Computed properties of Zr6RuPt2Si6 (Immm)

This crystal was derived from Zr2PdSi2 (Immm) by replacing Pd by Ru, then replacing 66.7% of the Ru by Pt in an ordered pattern.

The geometry is from r2SCAN (VASP, 450 eV cutoff) under symmetry constraints. Single-point runs followed with vdW-DF2 (VASP). Values from the machine-learned potential PET-OMAD-S follow a separate relaxation.

Computing times, on virtual CPUs of a shared Intel Xeon server
Method | k-points | One run
r2SCAN (VASP) | 6×6×6 | not given
r2SCAN (GPAW) | 6×6×6 | 16 min on 8 CPUs
vdW-DF2 (VASP) | 6×6×6 | not given
PET-OMAD-S | n/a | under 1 s on 1 CPU
One run is the wall time to compute the 15-atom cell from scratch, at fixed geometry with those k-points, plus any analysis of its bands, orbitals and charges, which differs between methods.

vdW-DF2 is the second nonlocal van der Waals functional, made for molecules. The density of states is a broadened average over interpolated bands, and can be 20% or more from the value at the Fermi level itself.

{"space_group": "Immm (No. 71)", "abc_angstrom": [5.346, 8.278, 11.429], "angles": [90, 90, 90], "sites": [["Si", "4e", 0.2812, 0, 0], ["Si", "8m", 0.2747, 0, 0.3343], ["Zr", "4g", 0, 0.2973, 0], ["Zr", "8l", 0, 0.2932, 0.3338], ["Pt", "4i", 0, 0, 0.1646], ["Ru", "2c", 0, 0, 0.5]]}

Method | Formation energy (eV/atom) | Volume per atom (Å³) | Bulk modulus (GPa) | Density of states within 0.4 eV of E_F (states/eV per atom)
r2SCAN | −1.052 | 16.86 | n/a | 0.55
PET-OMAD-S | −1.070 | 16.56 | 157 | n/a
vdW-DF2 | n/a | n/a | n/a | 0.61

It has no band gap in r2SCAN.

At 0 K, PET-OMAD-S finds no imaginary vibration in a supercell of 30 atoms. Its r2SCAN energy of mixing from Zr2RuSi2 and Zr2PtSi2 in the Immm structure is +5 meV/atom.